Relaxed structures: LaAu3

Films of LaAu3 with (0001) faces were cut to different thicknesses. Each has the bulk's composition, and bare surfaces. The in-plane lattice was held at the bulk's, and all atoms relaxed.

LaAu3 (P63/mmc), relaxed in PBEsol (VASP):
{"group": "P6_3/mmc", "cell": {"a": 6.504, "c": 4.716}, "sites": [["Au", "6h", 0.1506, 0.3011, 0.25], ["La", "2d", "1/3", "2/3", 0.75]]}

The (0001) surface of LaAu3 (P63/mmc), 4.7 Å film, relaxed in PBEsol (VASP):
8
Lattice="6.5039 0 0 -3.252 5.6326 0 0 0 15.3621" pbc="T T F"
Au 0 1.731 6.467
Au -1.753 4.767 6.467
Au 1.753 4.767 6.467
La 3.252 1.878 6.701
La 0 3.755 8.661
Au 1.499 0.866 8.895
Au 5.005 0.866 8.895
Au 3.252 3.902 8.895

The (0001) surface of LaAu3 (P63/mmc), 7.1 Å film, relaxed in PBEsol (VASP):
12
Lattice="6.5039 0 0 -3.252 5.6326 0 0 0 17.7243" pbc="T T F"
La 3.252 1.878 6.549
Au 0 1.707 6.575
Au -1.773 4.779 6.575
Au 1.773 4.779 6.575
Au 1.563 0.903 8.862
Au 4.941 0.903 8.862
La 0 3.755 8.862
Au 3.252 3.827 8.862
Au 0 1.707 11.149
Au -1.773 4.779 11.149
Au 1.773 4.779 11.149
La 3.252 1.878 11.176

The (0001) surface of LaAu3 (P63/mmc), 9.4 Å film, relaxed in PBEsol (VASP):
16
Lattice="6.5039 0 0 -3.252 5.6326 0 0 0 20.0864" pbc="T T F"
Au 0 1.68 6.543
Au -1.797 4.793 6.543
Au 1.797 4.793 6.543
La 3.252 1.878 6.56
La 0 3.755 8.78
Au 1.537 0.887 8.899
Au 4.967 0.887 8.899
Au 3.252 3.858 8.899
Au 0 1.775 11.187
Au -1.715 4.745 11.187
Au 1.715 4.745 11.187
La 3.252 1.878 11.306
Au 1.455 0.84 13.544
Au 5.049 0.84 13.544
La 0 3.755 13.526
Au 3.252 3.953 13.544
